Relaxed structures: BaTl2

In BaTl2, every Ba atom was replaced by Sr, La or Eu. Each began in the structure of BaTl2, and the atoms and the lattice relaxed within its symmetry.

BaTl2 (P63/mmc), relaxed in PBEsol (VASP):
{"group": "P6_3/mmc", "cell": {"a": 5.257, "c": 8.349}, "sites": [["Ba", "2b", 0, 0, 0.25], ["Tl", "4f", "1/3", "2/3", 0.0447]]}

SrTl2 (P63/mmc), relaxed in PBEsol (VASP):
{"group": "P6_3/mmc", "cell": {"a": 5.102, "c": 8.118}, "sites": [["Sr", "2b", 0, 0, 0.25], ["Tl", "4f", "1/3", "2/3", 0.0476]]}

LaTl2 (P63/mmc), unstable to distortion according to a learned potential, relaxed in PBEsol (VASP):
{"group": "P6_3/mmc", "cell": {"a": 5.179, "c": 7.364}, "sites": [["La", "2b", 0, 0, 0.25], ["Tl", "4f", "1/3", "2/3", 0.0274]]}

EuTl2 (P63/mmc), spin-polarized, relaxed in PBEsol (VASP):
{"group": "P6_3/mmc", "cell": {"a": 5.038, "c": 7.785}, "sites": [["Eu", "2b", 0, 0, 0.25], ["Tl", "4f", "1/3", "2/3", 0.0452]]}

SrTl2 (P63/mmc), held on the lattice of BaTl2, relaxed in PBEsol (VASP):
{"group": "P6_3/mmc", "cell": {"a": 5.257, "c": 8.349}, "sites": [["Sr", "2b", 0, 0, 0.25], ["Tl", "4f", "1/3", "2/3", 0.0482]]}
